Relaxed structures: Pt5Cu2Ga

In Pt5Cu2Ga, one Cu atom in 8 was replaced by Pd or Ag. All runs used one cell of 32 atoms, in which the atoms and the lattice relaxed.

Pt5Cu2Ga (Pbam), relaxed in PBEsol:
{"group": "Pbam", "cell": {"a": 5.37, "b": 10.663, "c": 3.913}, "sites": [["Cu", "4h", 0.2118, 0.8669, 0.5], ["Ga", "2c", 0, 0.5, 0], ["Pt", "2a", 0, 0, 0], ["Pt", "4g", 0.0387, 0.2573, 0], ["Pt", "4h", 0.2162, 0.6141, 0.5]]}

Pt5Cu2Ga (Pbam), relaxed in HSE06:
{"group": "Pbam", "cell": {"a": 5.386, "b": 10.718, "c": 3.944}, "sites": [["Cu", "4h", 0.2139, 0.8666, 0.5], ["Ga", "2c", 0, 0.5, 0], ["Pt", "2a", 0, 0, 0], ["Pt", "4g", 0.0322, 0.2573, 0], ["Pt", "4h", 0.2173, 0.6136, 0.5]]}

Pt5Cu2Ga (Pbam), relaxed in HSE12s:
{"group": "Pbam", "cell": {"a": 5.38, "b": 10.709, "c": 3.94}, "sites": [["Cu", "4h", 0.2138, 0.8664, 0.5], ["Ga", "2c", 0, 0.5, 0], ["Pt", "2a", 0, 0, 0], ["Pt", "4g", 0.0313, 0.2573, 0], ["Pt", "4h", 0.2171, 0.6132, 0.5]]}

Pd substituting for Cu in Pt5Cu2Ga (Pbam), 1 in 8, relaxed in r2SCAN:
32
Lattice="-5.4116 0.0127 -3.9322 5.4116 -0.0127 -3.9322 0.0252 -10.769 0" pbc="T T T"
Pt 1.518 -9.459 -5.898
Cu -1.138 -9.31 -5.898
Cu 1.576 -6.815 -5.898
Pt -1.146 -6.601 -5.898
Pt 1.178 -4.197 -5.898
Cu -1.539 -3.941 -5.898
Pd 1.185 -1.396 -5.898
Pt -1.577 -1.181 -5.898
Pt -5.193 -7.967 -3.95
Pt -2.866 -2.639 -3.956
Ga 2.673 -0.018 -3.967
Pt -0.015 -10.737 -3.918
Pt 5.396 -10.75 -3.946
Pt -2.485 -8.158 -3.938
Pt 2.927 -8.171 -3.926
Pt 0.218 -7.98 -3.914
Pt -2.686 -5.394 -3.936
Ga 0.014 -5.388 -3.928
Pt 2.726 -5.406 -3.929
Pt -0.173 -2.792 -3.925
Pt 5.238 -2.805 -3.939
Pt 2.545 -2.652 -3.908
Ga -2.739 -0.005 -3.897
Pt 1.56 -9.565 -1.966
Cu -1.142 -9.327 -1.966
Cu 1.586 -6.834 -1.966
Pt -1.155 -6.601 -1.966
Pt 1.183 -4.191 -1.966
Cu -1.544 -3.957 -1.966
Cu 1.155 -1.445 -1.966
Pt -1.479 -1.246 -1.966
Ga 0.014 -5.388 -0.004

Pd substituting for Cu in Pt5Cu2Ga (Pbam), 1 in 8, relaxed in PBEsol:
32
Lattice="-5.3853 0.0143 -3.9084 5.3853 -0.0143 -3.9084 0.0284 -10.7203 0" pbc="T T T"
Pt 1.506 -9.409 -5.863
Cu -1.142 -9.278 -5.863
Cu 1.558 -6.776 -5.863
Pt -1.147 -6.585 -5.863
Pt 1.184 -4.162 -5.863
Cu -1.52 -3.933 -5.863
Pd 1.19 -1.383 -5.863
Pt -1.555 -1.195 -5.863
Pt -0.011 -10.69 -3.896
Pt 5.374 -10.704 -3.921
Pt -2.474 -8.111 -3.913
Pt 2.912 -8.126 -3.904
Pt 0.216 -7.953 -3.891
Pt -5.169 -7.938 -3.926
Pt -2.672 -5.368 -3.912
Ga 0.015 -5.363 -3.905
Pt 2.713 -5.382 -3.905
Pt -0.168 -2.767 -3.905
Pt 5.217 -2.782 -3.912
Pt -2.85 -2.634 -3.93
Pt 2.536 -2.648 -3.887
Ga -2.724 -0.003 -3.876
Ga 2.662 -0.018 -3.941
Pt 1.547 -9.508 -1.954
Cu -1.146 -9.294 -1.954
Cu 1.569 -6.794 -1.954
Pt -1.156 -6.584 -1.954
Pt 1.186 -4.158 -1.954
Cu -1.522 -3.947 -1.954
Cu 1.162 -1.431 -1.954
Pt -1.464 -1.254 -1.954
Ga 0.015 -5.363 -0.003

Pd substituting for Cu in Pt5Cu2Ga (Pbam), 1 in 8, relaxed in HSE06:
32
Lattice="-5.4005 0.0002 -3.9365 5.4005 -0.0002 -3.9365 0.0002 -10.7773 0" pbc="T T T"
Pt 1.484 -9.461 -5.905
Cu -1.177 -9.33 -5.905
Cu 1.537 -6.81 -5.905
Pt -1.173 -6.619 -5.905
Pt 1.176 -4.185 -5.905
Cu -1.531 -3.954 -5.905
Pd 1.2 -1.385 -5.905
Pt -1.557 -1.202 -5.905
Pt -5.232 -7.994 -3.952
Pt -2.845 -2.648 -3.952
Ga 2.673 -0.011 -3.969
Pt -0.031 -10.751 -3.927
Pt 5.37 -10.752 -3.947
Pt -2.53 -8.163 -3.942
Pt 2.871 -8.164 -3.931
Pt 0.169 -7.995 -3.921
Pt -2.694 -5.402 -3.94
Ga 0.002 -5.393 -3.933
Pt 2.706 -5.402 -3.933
Pt -0.153 -2.787 -3.933
Pt 5.248 -2.787 -3.94
Pt 2.556 -2.648 -3.921
Ga -2.728 -0.011 -3.904
Pt 1.522 -9.562 -1.968
Cu -1.179 -9.344 -1.968
Cu 1.545 -6.828 -1.968
Pt -1.179 -6.62 -1.968
Pt 1.18 -4.177 -1.968
Cu -1.533 -3.968 -1.968
Cu 1.17 -1.438 -1.968
Pt -1.466 -1.25 -1.968
Ga 0.002 -5.393 -0.004

Pd substituting for Cu in Pt5Cu2Ga (Pbam), 1 in 8, relaxed in HSE12s:
32
Lattice="-5.3934 -0.003 -3.9339 5.3934 0.003 -3.9339 -0.0062 -10.7628 0" pbc="T T T"
Pt 1.478 -9.452 -5.901
Cu -1.18 -9.316 -5.901
Cu 1.532 -6.803 -5.901
Pt -1.174 -6.606 -5.901
Pt 1.17 -4.181 -5.901
Cu -1.534 -3.946 -5.901
Pd 1.198 -1.384 -5.901
Pt -1.556 -1.198 -5.901
Ga 2.67 -0.01 -3.966
Pt -0.035 -10.738 -3.925
Pt 5.359 -10.735 -3.943
Pt -2.536 -8.155 -3.939
Pt 2.858 -8.152 -3.929
Pt -5.235 -7.986 -3.949
Pt 0.159 -7.983 -3.919
Pt -2.695 -5.396 -3.937
Ga -0.002 -5.386 -3.93
Pt 2.699 -5.393 -3.931
Pt -0.15 -2.784 -3.93
Pt 5.243 -2.781 -3.938
Pt -2.839 -2.645 -3.947
Pt 2.554 -2.642 -3.921
Ga -2.724 -0.013 -3.901
Pt 1.515 -9.552 -1.967
Cu -1.18 -9.329 -1.967
Cu 1.54 -6.821 -1.967
Pt -1.181 -6.608 -1.967
Pt 1.174 -4.174 -1.967
Cu -1.535 -3.96 -1.967
Cu 1.168 -1.439 -1.967
Pt -1.466 -1.243 -1.967
Ga -0.002 -5.386 -0.004

Ag substituting for Cu in Pt5Cu2Ga (Pbam), 1 in 8, relaxed in r2SCAN:
32
Lattice="-5.4153 0.0089 -3.9517 5.4153 -0.0089 -3.9517 0.0176 -10.7572 0" pbc="T T T"
Pt 1.544 -9.466 -5.928
Cu -1.119 -9.298 -5.928
Cu 1.593 -6.821 -5.928
Pt -1.144 -6.589 -5.928
Pt 1.161 -4.225 -5.928
Cu -1.537 -3.936 -5.928
Ag 1.143 -1.43 -5.928
Pt -1.605 -1.169 -5.928
Ga 2.71 -10.755 -3.966
Pt 5.387 -10.722 -3.984
Pt -2.475 -8.148 -3.961
Pt -5.185 -7.954 -3.962
Pt -2.693 -5.391 -3.956
Pt 5.219 -2.812 -3.988
Pt -2.878 -2.64 -3.998
Ga -2.705 -10.746 -3.937
Pt -0.029 -10.713 -3.92
Pt 2.94 -8.157 -3.942
Pt 0.23 -7.963 -3.941
Ga 0.004 -5.383 -3.944
Pt 2.722 -5.4 -3.947
Pt -0.196 -2.803 -3.916
Pt 2.538 -2.649 -3.906
Pt 1.562 -9.542 -1.976
Cu -1.141 -9.299 -1.976
Cu 1.593 -6.831 -1.976
Pt -1.152 -6.588 -1.976
Pt 1.185 -4.199 -1.976
Cu -1.584 -3.949 -1.976
Cu 1.138 -1.44 -1.976
Pt -1.501 -1.237 -1.976
Ga 0.004 -5.383 -0.008

Ag substituting for Cu in Pt5Cu2Ga (Pbam), 1 in 8, relaxed in PBEsol:
32
Lattice="-5.389 0.0096 -3.9257 5.389 -0.0096 -3.9257 0.0189 -10.7101 0" pbc="T T T"
Pt 1.526 -9.411 -5.888
Cu -1.126 -9.268 -5.888
Cu 1.572 -6.78 -5.888
Pt -1.146 -6.575 -5.888
Pt 1.169 -4.187 -5.888
Cu -1.521 -3.929 -5.888
Ag 1.156 -1.41 -5.888
Pt -1.579 -1.186 -5.888
Pt 5.363 -10.678 -3.955
Pt 5.198 -2.786 -3.955
Pt -2.862 -2.637 -3.967
Ga -2.692 -10.701 -3.913
Pt -0.026 -10.668 -3.896
Ga 2.696 -10.711 -3.939
Pt -2.465 -8.105 -3.934
Pt 2.924 -8.115 -3.917
Pt -5.162 -7.927 -3.937
Pt 0.227 -7.937 -3.914
Pt -2.681 -5.367 -3.931
Ga 0.004 -5.357 -3.919
Pt 2.708 -5.377 -3.921
Pt -0.191 -2.777 -3.897
Pt 2.527 -2.647 -3.884
Pt 1.547 -9.488 -1.963
Cu -1.147 -9.269 -1.963
Cu 1.574 -6.791 -1.963
Pt -1.155 -6.574 -1.963
Pt 1.185 -4.164 -1.963
Cu -1.558 -3.94 -1.963
Cu 1.147 -1.426 -1.963
Pt -1.483 -1.245 -1.963
Ga 0.004 -5.357 -0.006

Ag substituting for Cu in Pt5Cu2Ga (Pbam), 1 in 8, relaxed in HSE06:
32
Lattice="-5.4061 0.0072 -3.9576 5.4061 -0.0072 -3.9576 0.0142 -10.7649 0" pbc="T T T"
Pt 1.523 -9.47 -5.936
Cu -1.146 -9.313 -5.936
Cu 1.562 -6.819 -5.936
Pt -1.16 -6.602 -5.936
Pt 1.175 -4.215 -5.936
Cu -1.518 -3.947 -5.936
Ag 1.166 -1.425 -5.936
Pt -1.579 -1.188 -5.936
Ga -2.696 -10.75 -3.951
Ga 2.71 -10.757 -3.964
Pt -2.515 -8.145 -3.966
Pt -5.22 -7.973 -3.966
Pt -2.69 -5.393 -3.962
Ga 0.005 -5.389 -3.95
Pt 2.716 -5.4 -3.953
Pt 5.245 -2.804 -3.99
Pt -2.841 -2.645 -3.996
Pt -0.025 -10.728 -3.928
Pt 2.892 -8.152 -3.949
Pt 0.186 -7.98 -3.949
Pt -0.161 -2.797 -3.926
Pt 2.565 -2.652 -3.919
Pt 1.538 -9.54 -1.979
Cu -1.166 -9.314 -1.979
Cu 1.561 -6.827 -1.979
Pt -1.167 -6.603 -1.979
Pt 1.194 -4.188 -1.979
Cu -1.555 -3.959 -1.979
Cu 1.161 -1.435 -1.979
Pt -1.483 -1.241 -1.979
Pt -0.025 -10.728 -0.029
Ga 0.005 -5.389 -0.007

Ag substituting for Cu in Pt5Cu2Ga (Pbam), 1 in 8, relaxed in HSE12s:
32
Lattice="-5.3993 0.0064 -3.9548 5.3993 -0.0064 -3.9548 0.0125 -10.7534 0" pbc="T T T"
Pt 1.521 -9.466 -5.932
Cu -1.145 -9.3 -5.932
Cu 1.559 -6.815 -5.932
Pt -1.159 -6.591 -5.932
Pt 1.171 -4.214 -5.932
Cu -1.518 -3.94 -5.932
Ag 1.163 -1.428 -5.932
Pt -1.578 -1.183 -5.932
Ga 2.708 -10.744 -3.961
Pt -2.519 -8.136 -3.963
Pt -5.221 -7.965 -3.963
Pt -2.687 -5.387 -3.96
Pt 2.713 -5.393 -3.95
Pt 5.241 -2.802 -3.987
Pt -2.835 -2.641 -3.992
Ga -2.692 -10.737 -3.949
Pt -0.024 -10.718 -3.926
Pt 2.881 -8.142 -3.947
Pt 0.179 -7.972 -3.946
Ga 0.005 -5.384 -3.948
Pt -0.158 -2.795 -3.922
Pt 2.565 -2.647 -3.917
Pt 1.535 -9.533 -1.977
Cu -1.164 -9.301 -1.977
Cu 1.558 -6.823 -1.977
Pt -1.166 -6.593 -1.977
Pt 1.191 -4.187 -1.977
Cu -1.555 -3.952 -1.977
Cu 1.158 -1.436 -1.977
Pt -1.484 -1.234 -1.977
Pt -0.024 -10.718 -0.029
Ga 0.005 -5.384 -0.007
